Relaxed structures: Pt2Pd2Si3Ge

In Pt2Pd2Si3Ge, every Pt atom was replaced by Co, Ni, Ru or Ir. Each began in the structure of Pt2Pd2Si3Ge, and the atoms and the lattice relaxed within its symmetry.

Pt2Pd2Si3Ge (Pm), relaxed in PBE (VASP):
{"group": "Pm", "cell": {"a": 5.677, "b": 3.597, "c": 6.11, "beta": 90.32}, "sites": [["Ge", "1b", 0.0711, 0.5, 0.9182], ["Pd", "1a", 0.7462, 0, 0.8055], ["Pd", "1b", 0.2499, 0.5, 0.3078], ["Pt", "1a", 0.2581, 0, 0.681], ["Pt", "1b", 0.7449, 0.5, 0.2037], ["Si", "1a", 0.4367, 0, 0.0813], ["Si", "1a", 0.9293, 0, 0.4221], ["Si", "1b", 0.5638, 0.5, 0.5803]]}

Co2Pd2Si3Ge (Pm), relaxed in PBE (VASP):
{"group": "Pm", "cell": {"a": 5.447, "b": 3.315, "c": 6.097, "beta": 90.13}, "sites": [["Co", "1a", 0.2578, 0, 0.3102], ["Co", "1b", 0.7426, 0.5, 0.7949], ["Ge", "1b", 0.0812, 0.5, 0.0782], ["Pd", "1a", 0.751, 0, 0.1959], ["Pd", "1b", 0.2413, 0.5, 0.6886], ["Si", "1a", 0.447, 0, 0.9239], ["Si", "1a", 0.9201, 0, 0.5759], ["Si", "1b", 0.559, 0.5, 0.4324]]}

Ni2Pd2Si3Ge (Pm), relaxed in PBE (VASP):
{"group": "Pm", "cell": {"a": 5.468, "b": 3.447, "c": 5.984, "beta": 90.08}, "sites": [["Ge", "1b", 0.0803, 0.5, 0.0849], ["Ni", "1a", 0.2592, 0, 0.3154], ["Ni", "1b", 0.7415, 0.5, 0.7999], ["Pd", "1a", 0.7489, 0, 0.1915], ["Pd", "1b", 0.242, 0.5, 0.6834], ["Si", "1a", 0.4393, 0, 0.9171], ["Si", "1a", 0.9217, 0, 0.5811], ["Si", "1b", 0.567, 0.5, 0.4266]]}

Ru2Pd2Si3Ge (Pm), relaxed in PBE (VASP):
{"group": "Pm", "cell": {"a": 5.664, "b": 3.151, "c": 6.52, "beta": 90.01}, "sites": [["Ge", "1b", 0.0689, 0.5, 0.0565], ["Pd", "1a", 0.7474, 0, 0.2041], ["Pd", "1b", 0.2484, 0.5, 0.6977], ["Ru", "1a", 0.2553, 0, 0.3056], ["Ru", "1b", 0.7442, 0.5, 0.7924], ["Si", "1a", 0.4449, 0, 0.9424], ["Si", "1a", 0.9323, 0, 0.5565], ["Si", "1b", 0.5586, 0.5, 0.4448]]}

Ir2Pd2Si3Ge (Pm), relaxed in PBE (VASP):
{"group": "Pm", "cell": {"a": 5.51, "b": 3.56, "c": 6.159, "beta": 90.24}, "sites": [["Ge", "1b", 0.0719, 0.5, 0.9201], ["Ir", "1a", 0.2575, 0, 0.6892], ["Ir", "1b", 0.7446, 0.5, 0.2095], ["Pd", "1a", 0.7507, 0, 0.8015], ["Pd", "1b", 0.2472, 0.5, 0.3037], ["Si", "1a", 0.4423, 0, 0.0773], ["Si", "1a", 0.9282, 0, 0.4218], ["Si", "1b", 0.5576, 0.5, 0.5769]]}

Ni2Pd2Si3Ge (Pm), held on the lattice of Pt2Pd2Si3Ge, relaxed in PBE (VASP):
{"group": "Pm", "cell": {"a": 5.677, "b": 3.597, "c": 6.11, "beta": 90.32}, "sites": [["Ge", "1b", 0.0729, 0.5, 0.9117], ["Ni", "1a", 0.2529, 0, 0.6861], ["Ni", "1b", 0.7468, 0.5, 0.2085], ["Pd", "1a", 0.7409, 0, 0.8035], ["Pd", "1b", 0.2488, 0.5, 0.3118], ["Si", "1a", 0.444, 0, 0.0855], ["Si", "1a", 0.9301, 0, 0.418], ["Si", "1b", 0.5635, 0.5, 0.575]]}
